Relaxed structures: CrN

Films of CrN with (11-20) faces were cut to different thicknesses. Each has the bulk's composition, and bare surfaces. The in-plane lattice was held at the bulk's, and all atoms relaxed.

The (11-20) surface of CrN (P-6m2), 5.4 Å film, relaxed in PBE (VASP):
8
Lattice="4.6405 0 0 0 2.5944 0 0 0 17.0177" pbc="T T F"
N 0.836 0 6.533
Cr 2.198 1.297 6.681
N 3.128 0 7.809
Cr 0.026 1.297 7.804
N 0.807 0 9.209
Cr 2.346 1.297 9.213
Cr 4.518 1.297 10.336
N 3.156 0 10.485

The (11-20) surface of CrN (P-6m2), 6.7 Å film, relaxed in PBE (VASP):
10
Lattice="4.6405 0 0 0 2.5944 0 0 0 18.3569" pbc="T T F"
N 0.831 0 6.532
Cr 2.194 1.297 6.655
N 3.12 0 7.814
Cr 0.017 1.297 7.814
N 0.79 0 9.178
Cr 2.354 1.297 9.178
N 3.12 0 10.543
Cr 0.017 1.297 10.543
Cr 2.194 1.297 11.702
N 0.831 0 11.825

The (11-20) surface of CrN (P-6m2), 8.0 Å film, spin-polarized, relaxed in PBE (VASP):
12
Lattice="4.6405 0 0 0 2.5944 0 0 0 19.6961" pbc="T T F"
N 0.818 0 6.51
Cr 2.192 1.297 6.636
N 3.126 0 7.811
Cr 0.01 1.297 7.814
N 0.791 0 9.18
Cr 2.345 1.297 9.187
N 3.111 0 10.516
Cr 0.024 1.297 10.509
N 0.806 0 11.885
Cr 2.33 1.297 11.882
Cr 4.512 1.297 13.06
N 3.138 0 13.186

The (11-20) surface of CrN (P-6m2), 9.4 Å film, relaxed in PBE (VASP):
14
Lattice="4.6405 0 0 0 2.5944 0 0 0 21.0353" pbc="T T F"
N 0.829 0 6.523
Cr 2.196 1.297 6.66
N 3.122 0 7.805
Cr 0.022 1.297 7.813
N 0.78 0 9.18
Cr 2.331 1.297 9.173
N 3.094 0 10.518
Cr 0.003 1.297 10.518
N 0.78 0 11.856
Cr 2.331 1.297 11.862
N 3.122 0 13.23
Cr 0.022 1.297 13.222
Cr 2.196 1.297 14.375
N 0.829 0 14.512
